Computed properties of Co8NiPt (P3m1)

Co8NiPt was modelled from Co8NiAg (P3m1; itself made from Co by substitution) by replacing Ag by Pt.

The geometry is from PBEsol (VASP, 450 eV cutoff) under symmetry constraints. Single-point runs followed with r2SCAN (VASP) and rMS-RPBEl (VASP). Values from the machine-learned potential PET-OMat-S follow a separate relaxation.

Computing times, on virtual CPUs of a shared Intel Xeon server
Method | k-points | One run
PBEsol (VASP) | 14×14×2 | 3 min on 4 CPUs
r2SCAN (VASP) | 14×14×2 | 8.9 min on 6 CPUs
rMS-RPBEl (VASP) | 14×14×2 | 8.9 min on 6 CPUs
PET-OMat-S | n/a | under 1 s on 1 CPU
One run is the wall time to compute the 10-atom cell from scratch, at fixed geometry with those k-points, plus any analysis of its bands, orbitals and charges, which differs between methods.

rMS-RPBEl is a regularised meta-GGA “made simple”, meant for molecules on metals. The density of states is a broadened average over interpolated bands, and can be 20% or more from the value at the Fermi level itself. The spins were started parallel, and another order may lie lower.

Property | Method and value
Formation energy (eV/atom) | PBEsol gives 0.039, PET-OMat-S gives 0.022
Spin moment per atom (μB) | PBEsol gives 1.40, r2SCAN gives 1.53, rMS-RPBEl gives 1.50
Volume per atom (Å³) | PBEsol gives 11.03, PET-OMat-S gives 11.50
Bulk modulus (GPa) | PET-OMat-S gives 176
Density of states at E_F (states/eV per atom) | PBEsol gives 0.85, r2SCAN gives 0.66, rMS-RPBEl gives 0.71

It has no band gap in PBEsol, and the states at the Fermi level are mainly Co d.

At 0 K, PET-OMat-S finds no imaginary vibration at the zone centre. In PBEsol it is unstable against its elements.

The crystal is trigonal (P3m1). Its primitive cell in POSCAR format:
Co8NiPt
1.0
0 -2.186 1.2621
0 2.186 1.2621
-19.9863 0 0
Co Ni Pt
8 1 1
Direct
0.6667 0.3333 0.1608
0.3333 0.6667 0.2567
0.6667 0.3333 0.3552
0.3333 0.6667 0.452
0.6667 0.3333 0.5502
0.3333 0.6667 0.6467
0.3333 0.6667 0.844
0.6667 0.3333 0.9391
0.6667 0.3333 0.7452
0.3333 0.6667 0.0501